Computed properties of Mg3HgO4 (P3m1)

This crystal was modelled from Mg3ZnO4 (P3m1; itself made from MgO by substitution) by replacing Zn by Hg.

Structure relaxed by r2SCAN in the program VASP. Also run on that structure: the hybrid HSE06 (VASP). Relaxed separately: PBEsol (Quantum ESPRESSO).

Computing times, on virtual CPUs of a shared Intel Xeon server
Method | k-points | One run
r2SCAN (VASP) | 8×8×2 | not given
PBEsol (Quantum ESPRESSO) | 8×8×2 | 2.5 min on 1 CPU
rMS-RPBEl (VASP) | 8×8×2 | not given
Hartree-Fock (VASP) | 5×5×1 | not given
HSE06 (VASP) | 5×5×1 | not given
One run is the wall time to compute the 8-atom cell from scratch, at fixed geometry with those k-points, plus any analysis of its bands, orbitals and charges, which differs between methods.

Spin-orbit coupling is left out of the properties listed below, though the crystal holds Hg.

data_Mg3HgO4
_symmetry_space_group_name_H-M 'P3m1'
_symmetry_Int_Tables_number 156
_cell_length_a 3.294
_cell_length_b 3.294
_cell_length_c 11.124
_cell_angle_alpha 90
_cell_angle_beta 90
_cell_angle_gamma 120
loop_
_atom_site_label
_atom_site_fract_x
_atom_site_fract_y
_atom_site_fract_z
O1 0.3333 0.6667 0.8117
O2 0 0 0.502
O3 0 0 0.0444
O4 0.6667 0.3333 0.2774
Mg1 0.3333 0.6667 0.9866
Mg2 0 0 0.221
Mg3 0.6667 0.3333 0.4529
Hg1 0 0 0.7039

Mg has 4 O at 1.95 to 2.01 Å; Hg has 4 O at 2.25 Å.

Property | r2SCAN | HSE06 | PBEsol
Band gap (eV) | 0.54 | 1.45 | 0.22
Formation energy (eV/atom) | −2.201 | n/a | −2.015
Volume per atom (Å³) | 13.07 | n/a | 13.10
Harmonic-mean electron mass (m_e) | 0.319 | n/a | n/a

In r2SCAN the gap is direct; the valence edge is mainly O p; the conduction edge is mainly O p and Hg s. Hartree-Fock typically makes a semiconductor's gap 5.9 eV too wide. Hartree-Fock in the program VASP disagrees on the band gap, giving 8.89 eV. TASK in the program GPAW has no result, as it didn't converge within the allowed steps.

At 0 K, r2SCAN finds no imaginary vibration at the zone centre, though PBEsol finds almost no stiffness against one strain.